Crystal record: NaLiTi2S4 (P2/m)

NaLiTi2S4 was modelled from NaRhS2 (P-3m1) by replacing Rh by Ti, then making a 1 + 1 superlattice of Na and Li (10-10) planes (on the ordered crystal's own axes).

We optimised the atoms and lattice with plane-wave r2SCAN in our DFT code, keeping the symmetry. We then ran RPA@r2SCAN (VASP) on the result. For comparison we relaxed it with the hybrid HSE06 (our DFT code) and PBEsol (our DFT code).

Computing times, on virtual CPUs of a shared AMD EPYC server
Method | k-points | One run
r2SCAN (our DFT code) | 11×6×6 | 62 s on 1 CPU
r2SCAN (VASP) | 11×6×6 | not given
PBEsol (our DFT code) | 11×6×6 | 53 s on 1 CPU
mBEEF (VASP) | 11×6×6 | not given
r2SCAN+rVV10 (our DFT code) | 11×6×6 | 38 s on 1 CPU
HSE06 (our DFT code) | 10×6×6 | 69 s on 6 CPUs
HISS (our DFT code) | 10×6×6 | 1.7 min on 6 CPUs
RPA@r2SCAN (VASP) | n/a | not given
One run is the wall time to compute the 8-atom cell from scratch, at fixed geometry with those k-points, plus any analysis of its bands, orbitals and charges, which differs between methods. The RPA's time for a cell covers about twenty starts of its program, on the primitive cell and several k-meshes, which count as one run.

The formation energy's elemental references include the S8 molecule. The RPA's numerical error is about 5 meV per atom in a crystal with a clear gap and 15 in one without, or at times three times that, so it doesn't resolve smaller differences. HSE06 tends to make a metal's bands too wide and its moments too large, so a GGA is often nearer to measurement. The density of states is a broadened average over interpolated bands, and can be 20% or more from the value at the Fermi level itself.

Formation energy (eV/atom): r2SCAN gives −1.603, HSE06 gives −1.492, PBEsol gives −1.456, RPA@r2SCAN gives −1.624
Volume per atom (Å³): r2SCAN gives 17.14, HSE06 gives 16.88, PBEsol gives 16.59
Density of states within 0.4 eV of E_F (states/eV per atom): r2SCAN gives 0.54, HSE06 gives 0.40, PBEsol gives 0.49

It has no band gap in r2SCAN, and the states at the Fermi level are mainly Ti d. It has none in HSE06 or HISS either.

At 0 K, PBEsol finds no imaginary vibration at the zone centre.

The crystal is monoclinic (P2/m). Its primitive cell in POSCAR format:
NaLiTi2S4
1.0
-3.4791 0 0
0 -0.0046 -6.0371
0 -6.5292 -0.0054
Li Na S Ti
1 1 4 2
Direct
0 0 0
0.5 0.5 0
0.5 0.8381 0.2756
0 0.3298 0.2818
0 0.6702 0.7183
0.5 0.1619 0.7244
0 0 0.5
0.5 0.5 0.5